Relaxed structures: GaAl3Sb4

In GaAl3Sb4, one Sb atom in 16 (next to 4 Al) was replaced by As, Se or Te. All runs used one cell of 32 atoms, in which the atoms and the lattice relaxed.

As substituting for Sb (next to 4 Al) in GaAl3Sb4 (Amm2), 1 in 16, relaxed in r2SCAN (VASP):
{"group": "Cmm2", "cell": {"a": 8.69, "b": 17.364, "c": 12.266}, "sites": [["Al", "4c", 0.25, 0.25, 0.0021], ["Al", "4d", 0.2375, 0.5, 0.4927], ["Al", "4e", 0, 0.1235, 0.7467], ["Al", "4e", 0, 0.1254, 0.2496], ["Al", "4e", 0, 0.374, 0.7507], ["Al", "4e", 0, 0.3824, 0.2577], ["As", "2b", 0, 0.5, 0.3755], ["Ga", "4c", 0.25, 0.25, 0.4997], ["Ga", "4d", 0.2499, 0, 0.0003], ["Sb", "2a", 0, 0, 0.3754], ["Sb", "2a", 0, 0, 0.8755], ["Sb", "2b", 0, 0.5, 0.8756], ["Sb", "4e", 0, 0.248, 0.8752], ["Sb", "4e", 0, 0.252, 0.3751], ["Sb", "8f", 0.247, 0.3763, 0.1273], ["Sb", "8f", 0.2475, 0.3759, 0.6223]]}

As substituting for Sb (next to 4 Al) in GaAl3Sb4 (Amm2), 1 in 16, relaxed in PBEsol (VASP):
{"group": "Cmm2", "cell": {"a": 8.672, "b": 17.322, "c": 12.23}, "sites": [["Al", "4c", 0.25, 0.25, 0.0021], ["Al", "4d", 0.2376, 0.5, 0.4927], ["Al", "4e", 0, 0.1234, 0.7465], ["Al", "4e", 0, 0.1255, 0.2495], ["Al", "4e", 0, 0.374, 0.7509], ["Al", "4e", 0, 0.3823, 0.2577], ["As", "2b", 0, 0.5, 0.3756], ["Ga", "4c", 0.25, 0.25, 0.4997], ["Ga", "4d", 0.25, 0, 0.0002], ["Sb", "2a", 0, 0, 0.3755], ["Sb", "2a", 0, 0, 0.8758], ["Sb", "2b", 0, 0.5, 0.8759], ["Sb", "4e", 0, 0.2478, 0.8752], ["Sb", "4e", 0, 0.2519, 0.3753], ["Sb", "8f", 0.2468, 0.3764, 0.1272], ["Sb", "8f", 0.2474, 0.3758, 0.6221]]}

Se substituting for Sb (next to 4 Al) in GaAl3Sb4 (Amm2), 1 in 16, relaxed in r2SCAN (VASP):
{"group": "Cmm2", "cell": {"a": 8.753, "b": 17.369, "c": 12.261}, "sites": [["Al", "4c", 0.25, 0.25, 0.0025], ["Al", "4d", 0.2483, 0.5, 0.4952], ["Al", "4e", 0, 0.1237, 0.7469], ["Al", "4e", 0, 0.1264, 0.2497], ["Al", "4e", 0, 0.3744, 0.7508], ["Al", "4e", 0, 0.3785, 0.2532], ["Ga", "4c", 0.25, 0.25, 0.4999], ["Ga", "4d", 0.2496, 0, 0.9984], ["Sb", "2a", 0, 0, 0.3738], ["Sb", "2a", 0, 0, 0.8746], ["Sb", "2b", 0, 0.5, 0.8753], ["Sb", "4e", 0, 0.2483, 0.8762], ["Sb", "4e", 0, 0.2521, 0.3762], ["Sb", "8f", 0.2478, 0.3758, 0.6233], ["Sb", "8f", 0.2484, 0.3767, 0.1274], ["Se", "2b", 0, 0.5, 0.3753]]}

Se substituting for Sb (next to 4 Al) in GaAl3Sb4 (Amm2), 1 in 16, relaxed in PBEsol (VASP):
{"group": "Cmm2", "cell": {"a": 8.724, "b": 17.326, "c": 12.235}, "sites": [["Al", "4c", 0.25, 0.25, 0.0027], ["Al", "4d", 0.2477, 0.5, 0.4954], ["Al", "4e", 0, 0.1236, 0.7466], ["Al", "4e", 0, 0.1266, 0.2495], ["Al", "4e", 0, 0.3742, 0.7512], ["Al", "4e", 0, 0.3786, 0.2534], ["Ga", "4c", 0.25, 0.25, 0.4999], ["Ga", "4d", 0.2496, 0, 0.9983], ["Sb", "2a", 0, 0, 0.3736], ["Sb", "2a", 0, 0, 0.8747], ["Sb", "2b", 0, 0.5, 0.8755], ["Sb", "4e", 0, 0.248, 0.8763], ["Sb", "4e", 0, 0.2521, 0.3764], ["Sb", "8f", 0.2475, 0.3756, 0.6231], ["Sb", "8f", 0.2483, 0.3769, 0.1271], ["Se", "2b", 0, 0.5, 0.3756]]}

Te substituting for Sb (next to 4 Al) in GaAl3Sb4 (Amm2), 1 in 16, relaxed in r2SCAN (VASP):
{"group": "Cmm2", "cell": {"a": 8.766, "b": 17.472, "c": 12.318}, "sites": [["Al", "4c", 0.25, 0.25, 0.0008], ["Al", "4d", 0.2406, 0, 0.505], ["Al", "4e", 0, 0.1247, 0.7494], ["Al", "4e", 0, 0.126, 0.2496], ["Al", "4e", 0, 0.3714, 0.2454], ["Al", "4e", 0, 0.3748, 0.751], ["Ga", "4c", 0.25, 0.25, 0.4992], ["Ga", "4d", 0.2496, 0, 0.9979], ["Sb", "2a", 0, 0, 0.3734], ["Sb", "2a", 0, 0, 0.874], ["Sb", "2b", 0, 0.5, 0.8748], ["Sb", "4e", 0, 0.2495, 0.8759], ["Sb", "4e", 0, 0.2503, 0.3758], ["Sb", "8f", 0.2489, 0.1241, 0.1249], ["Sb", "8f", 0.2491, 0.3741, 0.6256], ["Te", "2b", 0, 0.5, 0.3759]]}

Te substituting for Sb (next to 4 Al) in GaAl3Sb4 (Amm2), 1 in 16, relaxed in PBEsol (VASP):
{"group": "Cmm2", "cell": {"a": 8.74, "b": 17.429, "c": 12.282}, "sites": [["Al", "4c", 0.25, 0.25, 0.001], ["Al", "4d", 0.2409, 0, 0.505], ["Al", "4e", 0, 0.1247, 0.7492], ["Al", "4e", 0, 0.1262, 0.2496], ["Al", "4e", 0, 0.3715, 0.2456], ["Al", "4e", 0, 0.3746, 0.7513], ["Ga", "4c", 0.25, 0.25, 0.4993], ["Ga", "4d", 0.2496, 0, 0.9977], ["Sb", "2a", 0, 0, 0.373], ["Sb", "2a", 0, 0, 0.8741], ["Sb", "2b", 0, 0.5, 0.875], ["Sb", "4e", 0, 0.2492, 0.876], ["Sb", "4e", 0, 0.2504, 0.3762], ["Sb", "8f", 0.2488, 0.1238, 0.1246], ["Sb", "8f", 0.2489, 0.3738, 0.6255], ["Te", "2b", 0, 0.5, 0.376]]}
